Relaxed structures: In3GaAlP5

In In3GaAlP5, every P atom was replaced by N, As or Sb. Each began in the structure of In3GaAlP5, and the atoms and the lattice relaxed within its symmetry.

In3GaAlP5 (Cm), relaxed in BLYP (VASP):
{"group": "Cm", "cell": {"a": 21.545, "b": 4.145, "c": 5.889, "beta": 105.83}, "sites": [["Al", "2a", 0.4978, 0, 0.4982], ["Ga", "2a", 0.3026, 0, 0.3039], ["In", "2a", 0.0986, 0, 0.0979], ["In", "2a", 0.2007, 0.5, 0.7003], ["In", "2a", 0.4004, 0.5, 0.9013], ["P", "2a", 0.0931, 0.5, 0.8269], ["P", "2a", 0.2058, 0, 0.4404], ["P", "2a", 0.3003, 0.5, 0.072], ["P", "2a", 0.401, 0, 0.6318], ["P", "2a", 0.4998, 0.5, 0.2773]]}

In3GaAlP5 (Cm), relaxed in r2SCAN+SOC (our DFT code):
{"group": "Cm", "cell": {"a": 21.012, "b": 4.04, "c": 5.74, "beta": 105.82}, "sites": [["Al", "2a", 0.4976, 0, 0.4969], ["Ga", "2a", 0.3024, 0, 0.3037], ["In", "2a", 0.0992, 0, 0.0991], ["In", "2a", 0.201, 0.5, 0.7016], ["In", "2a", 0.3999, 0.5, 0.9006], ["P", "2a", 0.0936, 0.5, 0.8278], ["P", "2a", 0.2062, 0, 0.4412], ["P", "2a", 0.3003, 0.5, 0.0742], ["P", "2a", 0.4001, 0, 0.6313], ["P", "2a", 0.4997, 0.5, 0.2737]]}

In3GaAlP5 (Cm), relaxed in TM (VASP):
{"group": "Cm", "cell": {"a": 20.914, "b": 4.02, "c": 5.717, "beta": 105.8}, "sites": [["Al", "2a", 0.4973, 0, 0.4961], ["Ga", "2a", 0.3022, 0, 0.3031], ["In", "2a", 0.0992, 0, 0.0995], ["In", "2a", 0.2011, 0.5, 0.7032], ["In", "2a", 0.4004, 0.5, 0.9002], ["P", "2a", 0.0932, 0.5, 0.8268], ["P", "2a", 0.2062, 0, 0.4412], ["P", "2a", 0.3005, 0.5, 0.0748], ["P", "2a", 0.4, 0, 0.63], ["P", "2a", 0.4998, 0.5, 0.2751]]}

In3GaAlP5 (Cm), relaxed in PBE0 (our DFT code):
{"group": "Cm", "cell": {"a": 20.995, "b": 4.037, "c": 5.735, "beta": 105.83}, "sites": [["Al", "2a", 0.4977, 0, 0.4973], ["Ga", "2a", 0.3024, 0, 0.3033], ["In", "2a", 0.0991, 0, 0.099], ["In", "2a", 0.2009, 0.5, 0.7012], ["In", "2a", 0.4, 0.5, 0.9009], ["P", "2a", 0.0938, 0.5, 0.8285], ["P", "2a", 0.2059, 0, 0.4412], ["P", "2a", 0.3003, 0.5, 0.0729], ["P", "2a", 0.4002, 0, 0.6322], ["P", "2a", 0.4998, 0.5, 0.2735]]}

In3GaAlP5 (Cm), relaxed in HSE06 (our DFT code):
{"group": "Cm", "cell": {"a": 21.013, "b": 4.041, "c": 5.739, "beta": 105.82}, "sites": [["Al", "2a", 0.4977, 0, 0.4973], ["Ga", "2a", 0.3024, 0, 0.3033], ["In", "2a", 0.0991, 0, 0.0989], ["In", "2a", 0.2009, 0.5, 0.7012], ["In", "2a", 0.4001, 0.5, 0.9009], ["P", "2a", 0.0938, 0.5, 0.8285], ["P", "2a", 0.2059, 0, 0.4412], ["P", "2a", 0.3003, 0.5, 0.0729], ["P", "2a", 0.4002, 0, 0.6322], ["P", "2a", 0.4998, 0.5, 0.2737]]}

In3GaAlN5 (Cm), relaxed in r2SCAN (our DFT code):
{"group": "Cm", "cell": {"a": 17.506, "b": 3.351, "c": 4.797, "beta": 105.86}, "sites": [["Al", "2a", 0.4973, 0, 0.4978], ["Ga", "2a", 0.3037, 0, 0.3048], ["In", "2a", 0.0975, 0, 0.0994], ["In", "2a", 0.2005, 0.5, 0.7033], ["In", "2a", 0.4012, 0.5, 0.9005], ["N", "2a", 0.089, 0.5, 0.8145], ["N", "2a", 0.2081, 0, 0.4356], ["N", "2a", 0.3008, 0.5, 0.0806], ["N", "2a", 0.4026, 0, 0.6201], ["N", "2a", 0.4993, 0.5, 0.2934]]}

In3GaAlN5 (Cm), relaxed in PBE0 (our DFT code):
{"group": "Cm", "cell": {"a": 17.468, "b": 3.347, "c": 4.78, "beta": 105.84}, "sites": [["Al", "2a", 0.4974, 0, 0.4986], ["Ga", "2a", 0.3036, 0, 0.3044], ["In", "2a", 0.0974, 0, 0.0991], ["In", "2a", 0.2005, 0.5, 0.7025], ["In", "2a", 0.4012, 0.5, 0.9009], ["N", "2a", 0.0894, 0.5, 0.8158], ["N", "2a", 0.2077, 0, 0.4358], ["N", "2a", 0.3008, 0.5, 0.079], ["N", "2a", 0.4026, 0, 0.6217], ["N", "2a", 0.4994, 0.5, 0.2924]]}

In3GaAlN5 (Cm), relaxed in HSE06 (our DFT code):
{"group": "Cm", "cell": {"a": 17.474, "b": 3.348, "c": 4.781, "beta": 105.84}, "sites": [["Al", "2a", 0.4974, 0, 0.4986], ["Ga", "2a", 0.3036, 0, 0.3044], ["In", "2a", 0.0974, 0, 0.099], ["In", "2a", 0.2005, 0.5, 0.7025], ["In", "2a", 0.4012, 0.5, 0.9009], ["N", "2a", 0.0894, 0.5, 0.8158], ["N", "2a", 0.2077, 0, 0.4358], ["N", "2a", 0.3008, 0.5, 0.079], ["N", "2a", 0.4026, 0, 0.6217], ["N", "2a", 0.4994, 0.5, 0.2925]]}

In3GaAlN5 (Cm), relaxed in LDA (CP2K):
{"group": "Cm", "cell": {"a": 17.394, "b": 3.331, "c": 4.761, "beta": 105.83}, "sites": [["Al", "2a", 0.4973, 0, 0.4975], ["Ga", "2a", 0.3038, 0, 0.3045], ["In", "2a", 0.0974, 0, 0.0995], ["In", "2a", 0.2003, 0.5, 0.7033], ["In", "2a", 0.4014, 0.5, 0.9007], ["N", "2a", 0.0889, 0.5, 0.8145], ["N", "2a", 0.208, 0, 0.4354], ["N", "2a", 0.3008, 0.5, 0.0801], ["N", "2a", 0.4028, 0, 0.6204], ["N", "2a", 0.4993, 0.5, 0.294]]}

In3GaAlAs5 (Cm), relaxed in r2SCAN (our DFT code):
{"group": "Cm", "cell": {"a": 21.766, "b": 4.187, "c": 5.944, "beta": 105.82}, "sites": [["Al", "2a", 0.4976, 0, 0.4966], ["As", "2a", 0.0938, 0.5, 0.8286], ["As", "2a", 0.2059, 0, 0.4416], ["As", "2a", 0.3002, 0.5, 0.0728], ["As", "2a", 0.4002, 0, 0.6327], ["As", "2a", 0.4998, 0.5, 0.2729], ["Ga", "2a", 0.3025, 0, 0.3037], ["In", "2a", 0.0992, 0, 0.0988], ["In", "2a", 0.2008, 0.5, 0.7013], ["In", "2a", 0.4, 0.5, 0.9009]]}

In3GaAlAs5 (Cm), relaxed in PBE0 (our DFT code):
{"group": "Cm", "cell": {"a": 21.761, "b": 4.185, "c": 5.943, "beta": 105.83}, "sites": [["Al", "2a", 0.4977, 0, 0.4971], ["As", "2a", 0.094, 0.5, 0.8295], ["As", "2a", 0.2056, 0, 0.4417], ["As", "2a", 0.3002, 0.5, 0.0717], ["As", "2a", 0.4002, 0, 0.6335], ["As", "2a", 0.4998, 0.5, 0.2724], ["Ga", "2a", 0.3024, 0, 0.3034], ["In", "2a", 0.0992, 0, 0.0988], ["In", "2a", 0.2007, 0.5, 0.701], ["In", "2a", 0.4001, 0.5, 0.9011]]}

In3GaAlAs5 (Cm), relaxed in HSE06 (our DFT code):
{"group": "Cm", "cell": {"a": 21.782, "b": 4.19, "c": 5.947, "beta": 105.82}, "sites": [["Al", "2a", 0.4977, 0, 0.4971], ["As", "2a", 0.094, 0.5, 0.8294], ["As", "2a", 0.2056, 0, 0.4416], ["As", "2a", 0.3002, 0.5, 0.0716], ["As", "2a", 0.4003, 0, 0.6335], ["As", "2a", 0.4998, 0.5, 0.2726], ["Ga", "2a", 0.3024, 0, 0.3034], ["In", "2a", 0.0991, 0, 0.0987], ["In", "2a", 0.2007, 0.5, 0.7009], ["In", "2a", 0.4001, 0.5, 0.9011]]}

In3GaAlAs5 (Cm), relaxed in LDA (CP2K):
{"group": "Cm", "cell": {"a": 21.561, "b": 4.151, "c": 5.883, "beta": 105.81}, "sites": [["Al", "2a", 0.4976, 0, 0.4963], ["As", "2a", 0.0938, 0.5, 0.8288], ["As", "2a", 0.2058, 0, 0.4418], ["As", "2a", 0.3002, 0.5, 0.0725], ["As", "2a", 0.4002, 0, 0.6332], ["As", "2a", 0.4999, 0.5, 0.2729], ["Ga", "2a", 0.3025, 0, 0.3033], ["In", "2a", 0.0993, 0, 0.099], ["In", "2a", 0.2007, 0.5, 0.7012], ["In", "2a", 0.4, 0.5, 0.901]]}

In3GaAlSb5 (Cm), relaxed in BLYP (VASP):
{"group": "Cm", "cell": {"a": 24.262, "b": 4.674, "c": 6.618, "beta": 105.81}, "sites": [["Al", "2a", 0.498, 0, 0.4981], ["Ga", "2a", 0.3022, 0, 0.3028], ["In", "2a", 0.0991, 0, 0.0984], ["In", "2a", 0.2005, 0.5, 0.6998], ["In", "2a", 0.4002, 0.5, 0.9013], ["Sb", "2a", 0.0946, 0.5, 0.832], ["Sb", "2a", 0.2049, 0, 0.4426], ["Sb", "2a", 0.3001, 0.5, 0.0679], ["Sb", "2a", 0.4005, 0, 0.6364], ["Sb", "2a", 0.4999, 0.5, 0.2707]]}

In3GaAlSb5 (Cm), relaxed in r2SCAN+SOC (our DFT code):
{"group": "Cm", "cell": {"a": 23.463, "b": 4.518, "c": 6.398, "beta": 105.81}, "sites": [["Al", "2a", 0.4977, 0, 0.4964], ["Ga", "2a", 0.3022, 0, 0.3028], ["In", "2a", 0.0999, 0, 0.0995], ["In", "2a", 0.2007, 0.5, 0.7011], ["In", "2a", 0.3997, 0.5, 0.9007], ["Sb", "2a", 0.0948, 0.5, 0.8323], ["Sb", "2a", 0.2055, 0, 0.4435], ["Sb", "2a", 0.3001, 0.5, 0.0702], ["Sb", "2a", 0.3997, 0, 0.6357], ["Sb", "2a", 0.4999, 0.5, 0.2679]]}

In3GaAlSb5 (Cm), relaxed in PBE0 (our DFT code):
{"group": "Cm", "cell": {"a": 23.421, "b": 4.505, "c": 6.392, "beta": 105.82}, "sites": [["Al", "2a", 0.4978, 0, 0.4968], ["Ga", "2a", 0.3021, 0, 0.3027], ["In", "2a", 0.0998, 0, 0.0995], ["In", "2a", 0.2006, 0.5, 0.701], ["In", "2a", 0.3998, 0.5, 0.9009], ["Sb", "2a", 0.0949, 0.5, 0.8327], ["Sb", "2a", 0.2052, 0, 0.4435], ["Sb", "2a", 0.3001, 0.5, 0.0693], ["Sb", "2a", 0.3998, 0, 0.6361], ["Sb", "2a", 0.5, 0.5, 0.2675]]}

In3GaAlSb5 (Cm), relaxed in HSE06 (our DFT code):
{"group": "Cm", "cell": {"a": 23.448, "b": 4.511, "c": 6.398, "beta": 105.82}, "sites": [["Al", "2a", 0.4978, 0, 0.4969], ["Ga", "2a", 0.3021, 0, 0.3026], ["In", "2a", 0.0997, 0, 0.0994], ["In", "2a", 0.2006, 0.5, 0.7009], ["In", "2a", 0.3998, 0.5, 0.9009], ["Sb", "2a", 0.0949, 0.5, 0.8327], ["Sb", "2a", 0.2052, 0, 0.4434], ["Sb", "2a", 0.3001, 0.5, 0.0692], ["Sb", "2a", 0.3998, 0, 0.6361], ["Sb", "2a", 0.4999, 0.5, 0.2678]]}

In3GaAlSb5 (Cm), relaxed in LDA (CP2K):
{"group": "Cm", "cell": {"a": 23.148, "b": 4.461, "c": 6.308, "beta": 105.79}, "sites": [["Al", "2a", 0.4976, 0, 0.4963], ["Ga", "2a", 0.3022, 0, 0.3022], ["In", "2a", 0.1, 0, 0.0998], ["In", "2a", 0.2006, 0.5, 0.701], ["In", "2a", 0.3997, 0.5, 0.9006], ["Sb", "2a", 0.0948, 0.5, 0.8326], ["Sb", "2a", 0.2055, 0, 0.4438], ["Sb", "2a", 0.3, 0.5, 0.0699], ["Sb", "2a", 0.3997, 0, 0.636], ["Sb", "2a", 0.5, 0.5, 0.2678]]}

In3GaAlAs5 (Cm), held on the lattice of In3GaAlP5, relaxed in r2SCAN (our DFT code):
{"group": "Cm", "cell": {"a": 21.016, "b": 4.041, "c": 5.741, "beta": 105.82}, "sites": [["Al", "2a", 0.4972, 0, 0.4942], ["As", "2a", 0.093, 0.5, 0.8276], ["As", "2a", 0.2067, 0, 0.4423], ["As", "2a", 0.3, 0.5, 0.0736], ["As", "2a", 0.4002, 0, 0.632], ["As", "2a", 0.5, 0.5, 0.2732], ["Ga", "2a", 0.3029, 0, 0.3026], ["In", "2a", 0.0999, 0, 0.101], ["In", "2a", 0.2003, 0.5, 0.7026], ["In", "2a", 0.3999, 0.5, 0.9008]]}

In3GaAlAs5 (Cm), held on the lattice of In3GaAlP5, relaxed in PBEsol (our DFT code):
{"group": "Cm", "cell": {"a": 20.94, "b": 4.028, "c": 5.715, "beta": 105.81}, "sites": [["Al", "2a", 0.497, 0, 0.4936], ["As", "2a", 0.0001, 0, 0.2726], ["As", "2a", 0.093, 0.5, 0.8279], ["As", "2a", 0.2068, 0, 0.4428], ["As", "2a", 0.2999, 0.5, 0.0732], ["As", "2a", 0.4001, 0, 0.6328], ["Ga", "2a", 0.303, 0, 0.3021], ["In", "2a", 0.1002, 0, 0.1013], ["In", "2a", 0.2001, 0.5, 0.7024], ["In", "2a", 0.3999, 0.5, 0.9012]]}

In3GaAlAs5 (Cm), held on the lattice of In3GaAlP5, relaxed in PBE0 (our DFT code):
{"group": "Cm", "cell": {"a": 20.995, "b": 4.037, "c": 5.735, "beta": 105.83}, "sites": [["Al", "2a", 0.4973, 0, 0.4947], ["As", "2a", 0.0932, 0.5, 0.8283], ["As", "2a", 0.2064, 0, 0.4423], ["As", "2a", 0.3, 0.5, 0.0724], ["As", "2a", 0.4003, 0, 0.6329], ["As", "2a", 0.5, 0.5, 0.2729], ["Ga", "2a", 0.3029, 0, 0.3024], ["In", "2a", 0.0998, 0, 0.1009], ["In", "2a", 0.2002, 0.5, 0.7022], ["In", "2a", 0.4, 0.5, 0.901]]}

In3GaAlAs5 (Cm), held on the lattice of In3GaAlP5, relaxed in HSE06 (our DFT code):
{"group": "Cm", "cell": {"a": 21.013, "b": 4.041, "c": 5.739, "beta": 105.82}, "sites": [["Al", "2a", 0.4973, 0, 0.4947], ["As", "2a", 0.0932, 0.5, 0.8283], ["As", "2a", 0.2064, 0, 0.4423], ["As", "2a", 0.3, 0.5, 0.0724], ["As", "2a", 0.4003, 0, 0.6329], ["As", "2a", 0.5, 0.5, 0.2731], ["Ga", "2a", 0.3029, 0, 0.3024], ["In", "2a", 0.0998, 0, 0.1008], ["In", "2a", 0.2002, 0.5, 0.7021], ["In", "2a", 0.4, 0.5, 0.901]]}

In3GaAlAs5 (Cm), held on the lattice of In3GaAlP5, relaxed in LDA (CP2K):
{"group": "Cm", "cell": {"a": 20.798, "b": 4.001, "c": 5.679, "beta": 105.81}, "sites": [["Al", "2a", 0.497, 0, 0.4935], ["As", "2a", 0.0001, 0, 0.2738], ["As", "2a", 0.0926, 0.5, 0.8273], ["As", "2a", 0.2068, 0, 0.4426], ["As", "2a", 0.2999, 0.5, 0.0729], ["As", "2a", 0.4004, 0, 0.6326], ["Ga", "2a", 0.3031, 0, 0.3022], ["In", "2a", 0.1001, 0, 0.1013], ["In", "2a", 0.1999, 0.5, 0.7024], ["In", "2a", 0.4, 0.5, 0.9013]]}
